Ta4Nb2C3 (Cm)

Ta4Nb2C3 was built from Ta4Nb2N3 (Cm; itself made from Ta2N by substitution) by replacing N by C.

PBEsol: plane-wave DFT (VASP), gave the structure
MACE-MPA-0: machine-learned potential, relaxed for itself

Computing times, on virtual CPUs of a shared server
Method | k-points | One run
PBEsol (VASP) | 7×7×7 | 1.9 min on 4 CPUs
r2SCAN (VASP) | 7×7×7 | 2.3 min on 8 CPUs
MACE-MPA-0 | n/a | under 1 s on 1 CPU
One run is the wall time to compute the 9-atom cell from scratch, at fixed geometry with those k-points, plus any analysis of its bands, orbitals and charges, which differs between methods.

The density of states is a broadened average over interpolated bands, and can be 20% or more from the value at the Fermi level itself. The formation energy's elemental references include diamond-cubic C.

{"space_group": "Cm (No. 8)", "abc_angstrom": [5.381, 9.314, 4.903], "angles": [90, 90.1, 90], "sites": [["C", "4b", 0.0002, 0.3338, 0.4992], ["C", "2a", 0.9992, 0, 0.0008], ["Nb", "4b", 0.1687, 0.1687, 0.7513], ["Ta", "2a", 0.6628, 0, 0.7517], ["Ta", "4b", 0.3316, 0.3315, 0.2496], ["Ta", "2a", 0.3372, 0, 0.2472]]}

Method | Formation energy (eV/atom) | Volume per atom (Å³) | Bulk modulus (GPa) | Density of states within 0.4 eV of E_F (states/eV per atom)
PBEsol | −0.600 | 13.65 | n/a | 0.41
MACE-MPA-0 | −0.558 | 13.99 | 276 | n/a

It has no band gap in PBEsol, and the states at the Fermi level are mainly Ta d and Nb d.

At 0 K, MACE-MPA-0 finds no imaginary vibration in a supercell of 72 atoms.